Relaxed structures: PdCu2Al

In PdCu2Al, every Pd atom was replaced by Ag, Pt or Au. Each began in the structure of PdCu2Al, and the atoms and the lattice relaxed within its symmetry.

PdCu2Al (P4/mmm), relaxed in PBEsol (VASP):
{"group": "P4/mmm", "cell": {"a": 3.648, "c": 3.838}, "sites": [["Al", "1c", 0.5, 0.5, 0], ["Cu", "2e", 0, 0.5, 0.5], ["Pd", "1a", 0, 0, 0]]}

PdCu2Al (P4/mmm), relaxed in SCAN+rVV10 (VASP):
{"group": "P4/mmm", "cell": {"a": 3.635, "c": 3.824}, "sites": [["Al", "1c", 0.5, 0.5, 0], ["Cu", "2e", 0, 0.5, 0.5], ["Pd", "1a", 0, 0, 0]]}

AgCu2Al (P4/mmm), relaxed in r2SCAN (VASP):
{"group": "P4/mmm", "cell": {"a": 3.903, "c": 3.584}, "sites": [["Ag", "1a", 0, 0, 0], ["Al", "1c", 0.5, 0.5, 0], ["Cu", "2e", 0, 0.5, 0.5]]}

AgCu2Al (P4/mmm), relaxed in PBEsol (VASP):
{"group": "P4/mmm", "cell": {"a": 3.856, "c": 3.621}, "sites": [["Ag", "1a", 0, 0, 0], ["Al", "1c", 0.5, 0.5, 0], ["Cu", "2e", 0, 0.5, 0.5]]}

AgCu2Al (P4/mmm), relaxed in LDA (SIESTA):
{"group": "P4/mmm", "cell": {"a": 3.817, "c": 3.581}, "sites": [["Ag", "1a", 0, 0, 0], ["Al", "1c", 0.5, 0.5, 0], ["Cu", "2e", 0, 0.5, 0.5]]}

PtCu2Al (P4/mmm), relaxed in PBEsol (VASP):
{"group": "P4/mmm", "cell": {"a": 3.664, "c": 3.837}, "sites": [["Al", "1c", 0.5, 0.5, 0], ["Cu", "2e", 0, 0.5, 0.5], ["Pt", "1a", 0, 0, 0]]}

PtCu2Al (P4/mmm), relaxed in SCAN+rVV10 (VASP):
{"group": "P4/mmm", "cell": {"a": 3.64, "c": 3.806}, "sites": [["Al", "1c", 0.5, 0.5, 0], ["Cu", "2e", 0, 0.5, 0.5], ["Pt", "1a", 0, 0, 0]]}

AuCu2Al (P4/mmm), relaxed in r2SCAN (VASP):
{"group": "P4/mmm", "cell": {"a": 3.781, "c": 3.826}, "sites": [["Al", "1c", 0.5, 0.5, 0], ["Au", "1a", 0, 0, 0], ["Cu", "2e", 0, 0.5, 0.5]]}

AuCu2Al (P4/mmm), relaxed in PBEsol (VASP):
{"group": "P4/mmm", "cell": {"a": 3.771, "c": 3.801}, "sites": [["Al", "1c", 0.5, 0.5, 0], ["Au", "1a", 0, 0, 0], ["Cu", "2e", 0, 0.5, 0.5]]}

AuCu2Al (P4/mmm), relaxed in SCAN+rVV10 (VASP):
{"group": "P4/mmm", "cell": {"a": 3.736, "c": 3.787}, "sites": [["Al", "1c", 0.5, 0.5, 0], ["Au", "1a", 0, 0, 0], ["Cu", "2e", 0, 0.5, 0.5]]}

AuCu2Al (P4/mmm), relaxed in LDA (SIESTA):
{"group": "P4/mmm", "cell": {"a": 3.744, "c": 3.758}, "sites": [["Al", "1c", 0.5, 0.5, 0], ["Au", "1a", 0, 0, 0], ["Cu", "2e", 0, 0.5, 0.5]]}

AuCu2Al (P4/mmm), held on the lattice of PdCu2Al, relaxed in r2SCAN (VASP):
{"group": "P4/mmm", "cell": {"a": 3.652, "c": 3.874}, "sites": [["Al", "1c", 0.5, 0.5, 0], ["Au", "1a", 0, 0, 0], ["Cu", "2e", 0, 0.5, 0.5]]}

AuCu2Al (P4/mmm), held on the lattice of PdCu2Al, relaxed in PBEsol (VASP):
{"group": "P4/mmm", "cell": {"a": 3.648, "c": 3.838}, "sites": [["Al", "1c", 0.5, 0.5, 0], ["Au", "1a", 0, 0, 0], ["Cu", "2e", 0, 0.5, 0.5]]}

AuCu2Al (P4/mmm), held on the lattice of PdCu2Al, relaxed in SCAN+rVV10 (VASP):
{"group": "P4/mmm", "cell": {"a": 3.635, "c": 3.824}, "sites": [["Al", "1c", 0.5, 0.5, 0], ["Au", "1a", 0, 0, 0], ["Cu", "2e", 0, 0.5, 0.5]]}

AuCu2Al (P4/mmm), held on the lattice of PdCu2Al, relaxed in LDA (SIESTA):
{"group": "P4/mmm", "cell": {"a": 3.611, "c": 3.795}, "sites": [["Al", "1c", 0.5, 0.5, 0], ["Au", "1a", 0, 0, 0], ["Cu", "2e", 0, 0.5, 0.5]]}
